Relaxed structures: GaAl4Sb5

Biaxial strain was applied to GaAl4Sb5 in the (100) plane. Positive strain is tensile. Indices refer to the conventional cell of the ordered crystal (Imm2). On the cubic axes of the simpler crystal in which Al and Ga aren't told apart, (100) is of the type {110}. The atoms and the rest of the lattice relaxed, so that the only stress is the imposed one.

GaAl4Sb5 (Imm2), relaxed in PBEsol (VASP):
{"group": "Imm2", "cell": {"a": 4.36, "b": 21.774, "c": 6.151}, "sites": [["Al", "4d", 0, 0.1996, 0.9996], ["Al", "4d", 0, 0.4004, 0], ["Ga", "2a", 0, 0, 0.0001], ["Sb", "2b", 0, 0.5, 0.2531], ["Sb", "4d", 0, 0.0993, 0.2495], ["Sb", "4d", 0, 0.2999, 0.2492]]}

GaAl4Sb5 (Imm2), -0.75% biaxial strain in the (100) plane, relaxed in PBEsol (VASP):
{"group": "Imm2", "cell": {"a": 4.382, "b": 21.61, "c": 6.104}, "sites": [["Al", "4d", 0, 0.1996, 0.9986], ["Al", "4d", 0, 0.4004, 0.999], ["Ga", "2a", 0, 0, 0.9991], ["Sb", "2b", 0, 0.5, 0.2541], ["Sb", "4d", 0, 0.0993, 0.2506], ["Sb", "4d", 0, 0.2999, 0.2502]]}

GaAl4Sb5 (Imm2), +0.75% biaxial strain in the (100) plane, relaxed in PBEsol (VASP):
{"group": "Imm2", "cell": {"a": 4.34, "b": 21.937, "c": 6.197}, "sites": [["Al", "4d", 0, 0.1996, 0.9995], ["Al", "4d", 0, 0.4004, 0.9991], ["Ga", "2a", 0, 0, 0.9991], ["Sb", "2b", 0, 0.5, 0.7478], ["Sb", "4d", 0, 0.0993, 0.7514], ["Sb", "4d", 0, 0.2999, 0.7517]]}

GaAl4Sb5 (Imm2), +1.5% biaxial strain in the (100) plane, relaxed in PBEsol (VASP):
{"group": "Imm2", "cell": {"a": 4.321, "b": 22.1, "c": 6.243}, "sites": [["Al", "4d", 0, 0.1996, 0.9987], ["Al", "4d", 0, 0.4004, 0.9982], ["Ga", "2a", 0, 0, 0.9982], ["Sb", "2b", 0, 0.5, 0.7485], ["Sb", "4d", 0, 0.0993, 0.7522], ["Sb", "4d", 0, 0.2999, 0.7525]]}

GaAl4Sb5 (Imm2), +1.5% biaxial strain in the (100) plane, other dimensions held, relaxed in PBEsol (VASP):
{"group": "Imm2", "cell": {"a": 4.36, "b": 22.1, "c": 6.243}, "sites": [["Al", "4d", 0, 0.1996, 0.9994], ["Al", "4d", 0, 0.4004, 0.9989], ["Ga", "2a", 0, 0, 0.9989], ["Sb", "2b", 0, 0.5, 0.748], ["Sb", "4d", 0, 0.0993, 0.7515], ["Sb", "4d", 0, 0.3, 0.7518]]}
